Orthorhombic MgSc2Ta from first principles

The starting structure is a calculated one from the Alexandria database (agm003182871).

The geometry is from r2SCAN (500 eV cutoff) under symmetry constraints. Values from the hybrid HSE06 follow a separate relaxation.

Computing times, on virtual CPUs of a shared AMD EPYC server
Method | k-points | One run
r2SCAN | 13×13×4 | 44 s on 1 CPU
r2SCAN+SOC | 13×13×4 | 62 s on 2 CPUs
HSE12s | 11×11×3 | 61 s on 2 CPUs
HSE06 | 11×11×3 | 52 s on 2 CPUs
One run is the wall time to compute the 4-atom cell from scratch, at fixed geometry with those k-points, plus any analysis of its bands, orbitals and charges, which differs between methods.

The plasma energy is the unscreened one, from the bands' slopes on the Fermi surface, which was sampled on a fine grid of its own, and not on the k-mesh. It is not the plasmon's energy, which is shifted by transitions between bands. Among metals that have been measured, Drude fits to optical data mostly come within 10% of such values for simple and noble metals. They are up to about 40% lower for transition metals and their compounds, and lower still for strongly correlated ones. The mean over directions is a root mean square. Spin-orbit coupling can matter with Ta: in tests on metals with 5d elements, it lowered the plasma energy by 5% typically and 17% at most. The product ρλ of resistivity and mean free path follows from the Fermi surface alone, which was sampled on a fine grid of its own, and not on the k-mesh. It assumes one mean free path λ for all electrons, and gives neither ρ nor λ by itself. The smaller it is, the less resistivity a thin film's or wire's surfaces add. As a guide to real films it is rough: among metals that have been measured, fits to resistivity against thickness match it for some, and are larger for most, at times tenfold. The mean over directions is a harmonic one. Spin-orbit coupling can matter with Ta: in tests on W and Pt, it raised ρλ by 10 to 25%. HSE06 tends to make a metal's bands too wide and its moments too large, so a GGA is often nearer to measurement.

The crystal is orthorhombic (Cmmm). Its primitive cell in POSCAR format:
MgSc2Ta
1.0
2.0357 -2.2256 0
2.0357 2.2256 0
0 0 9.657
Mg Sc Ta
1 2 1
Direct
0.5 0.5 0
0 0 0.2718
0 0 0.7282
0.5 0.5 0.5

Property | Method and value
Formation energy (eV/atom) | r2SCAN gives 0.047, HSE06 gives 0.038
Volume per atom (Å³) | r2SCAN gives 21.88, HSE06 gives 22.14
Drude plasma energy (mean over directions), in eV | r2SCAN gives 3.65
Resistivity times mean free path, ρλ (mean over directions), in 10⁻¹⁶ Ω m² | r2SCAN gives 13.4

It has no band gap in r2SCAN, and the states at the Fermi level are mainly Sc d and Ta d. It has none in HSE06 either.

At 0 K, PBEsol in a DFT program finds no imaginary vibration in a supercell of 128 atoms. The hybrid HSE12s in a DFT program relaxes the crystal into a higher symmetry, or very nearly so. In r2SCAN it is unstable against its elements.